Relaxed structures: ZrC

Superlattices of ZrC and NbC were built with (001) interfaces. Each has n planes of Zr and then n of Nb, and n was varied. Each stands free: its atoms and lattice relaxed, so the two kinds of layer share one in-plane lattice. The two pure crystals are given unstrained, in the same structure.

ZrNbC2 (P4/mmm), 1 + 1 superlattice, relaxed in PBE (CP2K):
{"group": "P4/mmm", "cell": {"a": 3.247, "c": 4.567}, "sites": [["C", "1b", 0, 0, 0.5], ["C", "1c", 0.5, 0.5, 0], ["Nb", "1a", 0, 0, 0], ["Zr", "1d", 0.5, 0.5, 0.5]]}

ZrNbC2 (P4/nmm), 2 + 2 superlattice, relaxed in PBEsol (our DFT code):
{"group": "P4/nmm", "origin": 2, "cell": {"a": 3.225, "c": 9.092}, "sites": [["C", "2c", 0.25, 0.25, 0.3675], ["C", "2c", 0.25, 0.25, 0.8801], ["Nb", "2c", 0.25, 0.25, 0.1234], ["Zr", "2c", 0.25, 0.25, 0.6279]]}
